Monoclinic Mg2Hf2GeO8 from first principles

This crystal was modelled from Mg2Ge3O8 (C2/m) by replacing 66.7% of the Ge by Sn in an ordered pattern, then replacing Sn by Hf.

The geometry is from r2SCAN (our DFT code, 500 eV cutoff) under symmetry constraints. Single-point runs followed with the hybrid HSE06 (our DFT code). Values from PBEsol (our DFT code) and the machine-learned potential MACE-MPA-0+D3(BJ) follow a separate relaxation.

Computing times, on virtual CPUs of a shared AMD EPYC server
Method | k-points | One run
r2SCAN (our DFT code) | 5×5×5 | 93 s on 1 CPU
PBEsol (our DFT code) | 5×5×5 | 67 s on 1 CPU
r2SCAN+D3(BJ)-ATM (our DFT code) | 5×5×5 | 52 s on 1 CPU
mBEEF (VASP) | 5×5×5 | not given
HSE06 (our DFT code) | 3×3×3 | 58 s on 1 CPU
sX-LDA (VASP) | 3×3×3 | not given
HSE06+BSE (VASP) | 5×5×5 | not given
MACE-MPA-0+D3(BJ) | n/a | under 1 s on 1 CPU
One run is the wall time to compute the 13-atom cell from scratch, at fixed geometry with those k-points, plus any analysis of its bands, orbitals and charges, which differs between methods. The time of a method with +BSE in its name includes its semilocal bands and screening, but not the run whose gap it borrows.

Band gap (eV): r2SCAN gives 4.20, HSE06 gives 5.31, PBEsol gives 3.50
Formation energy (eV/atom): r2SCAN gives −2.934, PBEsol gives −2.757, MACE-MPA-0+D3(BJ) gives −2.952
Volume per atom (Å³): r2SCAN gives 11.89, PBEsol gives 11.87, MACE-MPA-0+D3(BJ) gives 11.92
Mean static permittivity: r2SCAN gives 14.6, PBEsol gives 15.7
Bulk modulus (GPa): PBEsol gives 131, MACE-MPA-0+D3(BJ) gives 127
Mean electronic permittivity: r2SCAN gives 3.57, PBEsol gives 3.88

In r2SCAN the gap is indirect; the valence edge is mainly O p. Excitons were added by the Bethe-Salpeter equation (HSE06+BSE, in VASP), on PBEsol bands moved rigidly to the gap of HSE06. In tests, such excitons' binding energies lay up to 35% above those of published calculations. The ions are held still. In a polar crystal their screening weakens the real binding, at times severalfold if it is well under 1 eV. The equation's k-mesh and limited bands can put its refractive index 5% off, or 10% near the absorption edge. HSE06's gap is often 1 to 3 eV too narrow in a wide-gap crystal, and about 1 eV in a thin film, which puts the excitons too low by as much, and an index up to 15% too high. In HSE06+BSE, the lowest direct exciton's binding energy is 0.82 eV, the lowest bright exciton's energy is 4.75 eV and the mean refractive index at 589 nm is 1.99. The binding energy counts from the smallest direct gap, and that exciton is dark or weak.

At 0 K, r2SCAN finds no imaginary vibration at the zone centre.

The crystal is monoclinic, C2 (No. 5), with a = 10.144 Å, b = 5.990 Å, c = 5.239 Å, β = 103.8°. Its sites are O 4c (0.1021, 0.987, 0.389), 4c (0.1017, 0.525, 0.378), 4c (0.3781, 0.726, 0.118), 4c (0.3796, 0.262, 0.152); Mg 4c (0.2098, 0.501, 0.103); Hf 2a (0, 0.981, 0), 2b (0, 0.273, 1/2); Ge 2b (0, 0.748, 1/2). Hf has 6 O at 2.02 to 2.15 Å; Mg has 5 O at 2.02 to 2.21 Å; Ge has 6 O at 1.89 to 1.94 Å.